Relaxed structures: RuO2

Biaxial strain was applied to RuO2 in the (001) plane. Positive strain is tensile. The atoms and the rest of the lattice relaxed, so that the only stress is the imposed one.

RuO2 (P42/mnm), +1.2% biaxial strain in the (001) plane, relaxed in PBEsol (Quantum ESPRESSO):
{"group": "P4_2/mnm", "cell": {"a": 4.522, "c": 3.065}, "sites": [["O", "4f", 0.1952, 0.8048, 0.5], ["Ru", "2a", 0, 0, 0]]}

RuO2 (P42/mnm), +2.4% biaxial strain in the (001) plane, relaxed in PBEsol (Quantum ESPRESSO):
{"group": "P4_2/mnm", "cell": {"a": 4.576, "c": 3.034}, "sites": [["O", "4f", 0.1966, 0.8034, 0.5], ["Ru", "2a", 0, 0, 0]]}

RuO2 (P42/mnm), +2.4% biaxial strain in the (001) plane, other dimensions held, relaxed in PBEsol (Quantum ESPRESSO):
{"group": "P4_2/mnm", "cell": {"a": 4.576, "c": 3.093}, "sites": [["O", "4f", 0.1947, 0.8053, 0.5], ["Ru", "2a", 0, 0, 0]]}
